Relaxed structures: SrEuAg2Cu2Ge4

In SrEuAg2Cu2Ge4, every Sr atom was replaced by Na, Ba or La. Each began in the structure of SrEuAg2Cu2Ge4, and the atoms and the lattice relaxed within its symmetry.

NaEuAg2Cu2Ge4 (C222), spin-polarized, relaxed in r2SCAN:
{"group": "C222", "cell": {"a": 6.043, "b": 10.551, "c": 5.971}, "sites": [["Ag", "4k", 0.25, 0.25, 0.7494], ["Cu", "4k", 0.25, 0.25, 0.2482], ["Eu", "2a", 0, 0, 0], ["Ge", "4g", 0, 0.3843, 0], ["Ge", "4h", 0, 0.1177, 0.5], ["Na", "2c", 0, 0.5, 0.5]]}

BaEuAg2Cu2Ge4 (C222), spin-polarized, relaxed in r2SCAN:
{"group": "C222", "cell": {"a": 6.227, "b": 10.508, "c": 6.247}, "sites": [["Ag", "4k", 0.25, 0.25, 0.7562], ["Ba", "2c", 0, 0.5, 0.5], ["Cu", "4k", 0.25, 0.25, 0.2415], ["Eu", "2a", 0, 0, 0], ["Ge", "4g", 0, 0.3809, 0], ["Ge", "4h", 0, 0.1217, 0.5]]}

LaEuAg2Cu2Ge4 (C222), spin-polarized, relaxed in r2SCAN:
{"group": "C222", "cell": {"a": 6.048, "b": 10.585, "c": 6.074}, "sites": [["Ag", "4k", 0.25, 0.25, 0.751], ["Cu", "4k", 0.25, 0.25, 0.25], ["Eu", "2a", 0, 0, 0], ["Ge", "4g", 0, 0.383, 0], ["Ge", "4h", 0, 0.117, 0.5], ["La", "2c", 0, 0.5, 0.5]]}

LaEuAg2Cu2Ge4 (C222), held on the lattice of SrEuAg2Cu2Ge4, spin-polarized, relaxed in PBEsol:
{"group": "C222", "cell": {"a": 6.046, "b": 10.456, "c": 6.018}, "sites": [["Ag", "4k", 0.25, 0.25, 0.7508], ["Cu", "4k", 0.25, 0.25, 0.25], ["Eu", "2a", 0, 0, 0], ["Ge", "4g", 0, 0.3819, 0], ["Ge", "4h", 0, 0.118, 0.5], ["La", "2c", 0, 0.5, 0.5]]}

LaEuAg2Cu2Ge4 (C222), held on the lattice of SrEuAg2Cu2Ge4, spin-polarized, relaxed in r2SCAN:
{"group": "C222", "cell": {"a": 6.122, "b": 10.534, "c": 6.089}, "sites": [["Ag", "4k", 0.25, 0.25, 0.7509], ["Cu", "4k", 0.25, 0.25, 0.2501], ["Eu", "2a", 0, 0, 0], ["Ge", "4g", 0, 0.3824, 0], ["Ge", "4h", 0, 0.1175, 0.5], ["La", "2c", 0, 0.5, 0.5]]}
